Crystal record: Rh6CuNiGa8 (I4/mmm)

This crystal was modelled from Rh3CoGa4 (P4/mmm) by replacing 50% of the Co by Cu in an ordered pattern, then replacing Co by Ni.

Method
The geometry is from PBEsol (VASP, 500 eV cutoff) under symmetry constraints. Single-point runs followed with r2SCAN (VASP). Values from the machine-learned potential MACE-MPA-0 follow a separate relaxation.

Computing times, on virtual CPUs of a shared Intel Xeon server
Method | k-points | One run
PBEsol (VASP) | 7×7×7 | not given
r2SCAN (VASP) | 7×7×7 | not given
MACE-MPA-0 | n/a | under 1 s on 1 CPU
PBEsol+DMFT (w2dynamics) | 8×8×8 | 19 min on 16 CPUs
One run is the wall time to compute the 16-atom cell from scratch, at fixed geometry with those k-points, plus any analysis of its bands, orbitals and charges, which differs between methods. DMFT's k-points and times are for primitive cells, which can have fewer atoms, and one run covers its bands and all the iterations of its loop.

The properties listed below are for a state with no moment on Ni. The density of states is a broadened average over interpolated bands, and can be 20% or more from the value at the Fermi level itself.

Properties
Property | PBEsol | MACE-MPA-0 | r2SCAN
Formation energy (eV/atom) | −0.576 | −0.562 | n/a
Volume per atom (Å³) | 13.22 | 13.76 | n/a
Bulk modulus (GPa) | n/a | 165 | n/a
Density of states within 0.4 eV of E_F (states/eV per atom) | 0.39 | n/a | 0.35

It has no band gap in PBEsol. Dynamical mean-field theory (PBEsol+DMFT in w2dynamics; U = 8.5 eV and J = 0.93 eV on Ni d; U = 4.5 eV and J = 0.67 eV on Rh d) describes the paramagnet at 600 K. Such results depend on U and J. The paramagnet is a Fermi liquid. It has a mass enhancement of 1.1 and no large unscreened d moment.

Stability
At 0 K, MACE-MPA-0 finds a vibration that is very soft or unstable.

Structure
data_Rh6CuNiGa8
_symmetry_space_group_name_H-M 'I4/mmm'
_symmetry_Int_Tables_number 139
_cell_length_a 4.2
_cell_length_b 4.2
_cell_length_c 23.981
_cell_angle_alpha 90
_cell_angle_beta 90
_cell_angle_gamma 90
loop_
_atom_site_label
_atom_site_fract_x
_atom_site_fract_y
_atom_site_fract_z
Cu1 0 0 0
Ni1 0 0 0.5
Ga1 0 0.5 0.059
Ga2 0 0.5 0.1863
Rh1 0 0 0.2504
Rh2 0 0 0.1238
Rh3 0 0 0.3768